CoGe4 (Ccce)

CoGe4 was built from AuSn4 (Ccce) by replacing Au by Co, then replacing Sn by Ge.

We optimised the atoms and lattice with plane-wave PBEsol in our DFT code, keeping the symmetry. For comparison we relaxed it with the hybrid HSE06 (our DFT code).

Computing times, on virtual CPUs of a shared AMD EPYC server
Method | k-points | One run
PBEsol (our DFT code) | 6×6×5 | 42 s on 1 CPU
r2SCAN (our DFT code) | 6×6×5 | 49 s on 1 CPU
TM (VASP) | 6×6×5 | not given
HSE06 (our DFT code) | 6×6×5 | 71 s on 6 CPUs
One run is the wall time to compute the 10-atom cell from scratch, at fixed geometry with those k-points, plus any analysis of its bands, orbitals and charges, which differs between methods.

The properties listed below are for a state with no moment on Co. HSE06 tends to make a metal's bands too wide and its moments too large, so a GGA is often nearer to measurement. The density of states is a broadened average over interpolated bands, and can be 20% or more from the value at the Fermi level itself.

The crystal is orthorhombic (Ccce). Its primitive cell in POSCAR format:
CoGe4
1.0
2.78 -5.1751 0
2.78 5.1751 0
0 0 5.4992
Ge Co
8 2
Direct
0.3187 0.0594 0.3123
0.1813 0.4406 0.1877
0.6813 0.9406 0.3123
0.8187 0.5594 0.1877
0.0594 0.3187 0.6877
0.4406 0.1813 0.8123
0.9406 0.6813 0.6877
0.5594 0.8187 0.8123
0 0 0
0.5 0.5 0.5

At 0 K, PBEsol finds it unstable, with imaginary vibration at the zone centre (down to 46i cm⁻¹). r2SCAN in our DFT code and the machine-learned potential MACE-MPA-0 relax the crystal into a higher symmetry, or very nearly so.

Property | PBEsol | HSE06
Formation energy (eV/atom) | −0.089 | 0.124
Volume per atom (Å³) | 15.82 | 15.88
Bulk modulus (GPa) | 93 | 82
Density of states within 0.4 eV of E_F (states/eV per atom) | 0.34 | 0.23
Shear modulus (GPa) | 58 | 76
Debye temperature from elasticity (K) | 369 | 420

It has no band gap in PBEsol, and the states at the Fermi level are mainly Ge p and Co d. It has none in HSE06 either.